Relaxed structures: MoB2

Hydrostatic pressure was applied to MoB2. The atoms and the lattice relaxed at each pressure.

MoB2 (R-3m), relaxed in r2SCAN-L (VASP):
{"group": "R-3m", "cell": {"a": 3.013, "c": 21.011}, "sites": [["B", "6c", 0, 0, 0.1814], ["B", "6c", 0, 0, 0.3321], ["Mo", "6c", 0, 0, 0.076]]}

MoB2 (R-3m), relaxed in HSE12s (our DFT code):
{"group": "R-3m", "cell": {"a": 3.0, "c": 20.625}, "sites": [["B", "6c", 0, 0, 0.1821], ["B", "6c", 0, 0, 0.332], ["Mo", "6c", 0, 0, 0.0751]]}

MoB2 (R-3m), at 2.5 GPa, relaxed in r2SCAN (our DFT code):
{"group": "R-3m", "cell": {"a": 3.004, "c": 20.839}, "sites": [["B", "6c", 0, 0, 0.1816], ["B", "6c", 0, 0, 0.3321], ["Mo", "6c", 0, 0, 0.0756]]}

MoB2 (R-3m), at 2.5 GPa, relaxed in PBEsol (our DFT code):
{"group": "R-3m", "cell": {"a": 2.991, "c": 20.762}, "sites": [["B", "6c", 0, 0, 0.1818], ["B", "6c", 0, 0, 0.3321], ["Mo", "6c", 0, 0, 0.0756]]}

MoB2 (R-3m), at 2.5 GPa, relaxed in HSE12s (our DFT code):
{"group": "R-3m", "cell": {"a": 2.992, "c": 20.584}, "sites": [["B", "6c", 0, 0, 0.1822], ["B", "6c", 0, 0, 0.332], ["Mo", "6c", 0, 0, 0.0751]]}

MoB2 (R-3m), at 5 GPa, relaxed in r2SCAN (our DFT code):
{"group": "R-3m", "cell": {"a": 2.995, "c": 20.797}, "sites": [["B", "6c", 0, 0, 0.1816], ["B", "6c", 0, 0, 0.3321], ["Mo", "6c", 0, 0, 0.0757]]}

MoB2 (R-3m), at 5 GPa, relaxed in PBEsol (our DFT code):
{"group": "R-3m", "cell": {"a": 2.983, "c": 20.72}, "sites": [["B", "6c", 0, 0, 0.1818], ["B", "6c", 0, 0, 0.3321], ["Mo", "6c", 0, 0, 0.0756]]}

MoB2 (R-3m), at 5 GPa, relaxed in HSE12s (our DFT code):
{"group": "R-3m", "cell": {"a": 2.984, "c": 20.546}, "sites": [["B", "6c", 0, 0, 0.1822], ["B", "6c", 0, 0, 0.332], ["Mo", "6c", 0, 0, 0.0751]]}

MoB2 (R-3m), at 10 GPa, relaxed in r2SCAN (our DFT code):
{"group": "R-3m", "cell": {"a": 2.979, "c": 20.715}, "sites": [["B", "6c", 0, 0, 0.1817], ["B", "6c", 0, 0, 0.3321], ["Mo", "6c", 0, 0, 0.0757]]}

MoB2 (R-3m), at 10 GPa, relaxed in PBEsol (our DFT code):
{"group": "R-3m", "cell": {"a": 2.967, "c": 20.639}, "sites": [["B", "6c", 0, 0, 0.1819], ["B", "6c", 0, 0, 0.3321], ["Mo", "6c", 0, 0, 0.0757]]}

MoB2 (R-3m), at 10 GPa, relaxed in r2SCAN-L (VASP):
{"group": "R-3m", "cell": {"a": 2.979, "c": 20.83}, "sites": [["B", "6c", 0, 0, 0.1815], ["B", "6c", 0, 0, 0.3321], ["Mo", "6c", 0, 0, 0.0761]]}

MoB2 (R-3m), at 10 GPa, relaxed in HSE12s (our DFT code):
{"group": "R-3m", "cell": {"a": 2.969, "c": 20.474}, "sites": [["B", "6c", 0, 0, 0.1822], ["B", "6c", 0, 0, 0.332], ["Mo", "6c", 0, 0, 0.0752]]}

MoB2 (R-3m), at 10 GPa, relaxed in HSE06 (our DFT code):
{"group": "R-3m", "cell": {"a": 2.973, "c": 20.528}, "sites": [["B", "6c", 0, 0, 0.1822], ["B", "6c", 0, 0, 0.332], ["Mo", "6c", 0, 0, 0.0753]]}
